Computed properties of LaCrSi (P4/nmm)

This crystal was modelled from LaMnSi (P4/nmm) by replacing Mn by Cr.

VASP relaxed the cell in PBEsol, with PBE PAW potentials (Si, Cr_pv, La), a 500 eV cutoff, Gaussian smearing of 0.1 eV. That geometry also served for r2SCAN (Quantum ESPRESSO) and BLYP (Quantum ESPRESSO). A copy was also relaxed with the machine-learned potential MACE-MPA-0.

Computing times, on virtual CPUs of a shared Intel Xeon server
Method | k-points | One run
PBEsol (VASP) | 9×9×5 | not given
BLYP (Quantum ESPRESSO) | 9×9×5 | 3.7 min on 6 CPUs
r2SCAN (Quantum ESPRESSO) | 9×9×5 | 7.3 min on 8 CPUs
MACE-MPA-0 | n/a | under 1 s on 1 CPU
One run is the wall time to compute the 6-atom cell from scratch, at fixed geometry with those k-points, plus any analysis of its bands, orbitals and charges, which differs between methods.

The density of states is a broadened average over interpolated bands, and can be 20% or more from the value at the Fermi level itself. Bulk LaCrSi was computed with parallel spins. At its relaxed geometry under PBEsol, one antiparallel start ends within 15 meV per magnetic atom, so the true order is left open. A review of the runs doubts the spin moment per atom, density of states and formation energy from LDA (CP2K), as the run may have ended in a false, metastable or unconverged electronic or spin state.

The crystal is tetragonal, P4/nmm (No. 129, origin choice 1), with a = 4.227 Å, c = 6.899 Å. Its sites are Si 2c (1/2, 0, 0.182); Cr 2a (0, 0, 0); La 2c (0, 1/2, 0.323).

At 0 K, MACE-MPA-0 finds no imaginary vibration in a supercell of 48 atoms.

Property | Method and value
Formation energy (eV/atom) | PBEsol gives −0.346, MACE-MPA-0 gives −0.355
Spin moment per atom (μB) | PBEsol gives 0.84, r2SCAN gives 0.94, BLYP gives 0.81
Volume per atom (Å³) | PBEsol gives 20.55, MACE-MPA-0 gives 21.04
Bulk modulus (GPa) | MACE-MPA-0 gives 55
Density of states at E_F (states/eV per atom) | PBEsol gives 0.84, r2SCAN gives 0.41, BLYP gives 0.91

It has no band gap in PBEsol, and the states at the Fermi level are mainly Cr d and La d. Local-orbital LDA in the program CP2K disagrees on the spin moment per atom, giving 0.00 μB.